Relaxed structures: Si2CGe

In Si2CGe, a fraction x of the C atoms was replaced by Sn. Every composition used one cell of 12 atoms with 3 of these sites, and the atoms and the lattice relaxed.

Si2CGe (Fmm2), relaxed in HSE12s (our DFT code):
{"group": "Fmm2", "cell": {"a": 3.478, "b": 8.82, "c": 8.446}, "sites": [["C", "4a", 0, 0, 0.1659], ["Ge", "4a", 0, 0, 0.793], ["Si", "8c", 0, 0.1669, 0.0205]]}

Si6SnC2Ge3 (Fmm2), relaxed in PBEsol (our DFT code):
{"group": "Fmm2", "cell": {"a": 9.117, "b": 11.161, "c": 8.711}, "sites": [["C", "8c", 0, 0.1516, 0.0026], ["Ge", "4a", 0, 0, 0.879], ["Ge", "8c", 0, 0.2141, 0.3505], ["Si", "8d", 0.2018, 0, 0.6884], ["Si", "16e", 0.1644, 0.1731, 0.1395], ["Sn", "4a", 0, 0, 0.4798]]}

Si6SnC2Ge3 (Fmm2), relaxed in HSE06 (our DFT code):
{"group": "Fmm2", "cell": {"a": 9.114, "b": 11.143, "c": 8.763}, "sites": [["C", "8c", 0, 0.1524, 0.0019], ["Ge", "4a", 0, 0, 0.8793], ["Ge", "8c", 0, 0.2128, 0.3506], ["Si", "8d", 0.2013, 0, 0.6871], ["Si", "16e", 0.1636, 0.1734, 0.14], ["Sn", "4a", 0, 0, 0.4815]]}

Si6SnC2Ge3 (Fmm2), relaxed in HSE12s (our DFT code):
{"group": "Fmm2", "cell": {"a": 9.099, "b": 11.124, "c": 8.751}, "sites": [["C", "8c", 0, 0.1523, 0.0019], ["Ge", "4a", 0, 0, 0.8796], ["Ge", "8c", 0, 0.2129, 0.3507], ["Si", "8d", 0.2014, 0, 0.6871], ["Si", "16e", 0.1635, 0.1734, 0.1399], ["Sn", "4a", 0, 0, 0.4815]]}

Si6SnC2Ge3 (Fmm2), relaxed in LDA (CP2K):
{"group": "Fmm2", "cell": {"a": 9.033, "b": 11.034, "c": 8.636}, "sites": [["C", "8c", 0, 0.152, 0.0019], ["Ge", "4a", 0, 0, 0.8796], ["Ge", "8c", 0, 0.2129, 0.3506], ["Si", "8d", 0.2008, 0, 0.6877], ["Si", "16e", 0.1644, 0.1731, 0.1398], ["Sn", "4a", 0, 0, 0.4807]]}

Si6Sn2CGe3 (Fmm2), relaxed in PBEsol (our DFT code):
{"group": "Fmm2", "cell": {"a": 9.332, "b": 11.751, "c": 9.401}, "sites": [["C", "4a", 0, 0, 0.8383], ["Ge", "4a", 0, 0, 0.4973], ["Ge", "8c", 0, 0.1276, 0.9817], ["Si", "8d", 0.1546, 0, 0.6984], ["Si", "16e", 0.1965, 0.1586, 0.1537], ["Sn", "8c", 0, 0.1817, 0.3447]]}

Si6Sn2CGe3 (Fmm2), relaxed in HSE06 (our DFT code):
{"group": "Fmm2", "cell": {"a": 9.368, "b": 11.737, "c": 9.436}, "sites": [["C", "4a", 0, 0, 0.8381], ["Ge", "4a", 0, 0, 0.4989], ["Ge", "8c", 0, 0.1287, 0.9805], ["Si", "8d", 0.1547, 0, 0.6976], ["Si", "16e", 0.1953, 0.1587, 0.1545], ["Sn", "8c", 0, 0.1804, 0.3444]]}

Si6Sn2CGe3 (Fmm2), relaxed in HSE12s (our DFT code):
{"group": "Fmm2", "cell": {"a": 9.355, "b": 11.722, "c": 9.424}, "sites": [["C", "4a", 0, 0, 0.8382], ["Ge", "4a", 0, 0, 0.499], ["Ge", "8c", 0, 0.1286, 0.9803], ["Si", "8d", 0.1546, 0, 0.6978], ["Si", "16e", 0.1953, 0.1587, 0.1544], ["Sn", "8c", 0, 0.1804, 0.3444]]}

Si2SnGe (Fmm2), relaxed in HSE12s (our DFT code):
{"group": "Fmm2", "cell": {"a": 4.048, "b": 9.698, "c": 10.325}, "sites": [["Ge", "4a", 0, 0, 0.8348], ["Si", "8c", 0, 0.1846, 0.9933], ["Sn", "4a", 0, 0, 0.1785]]}
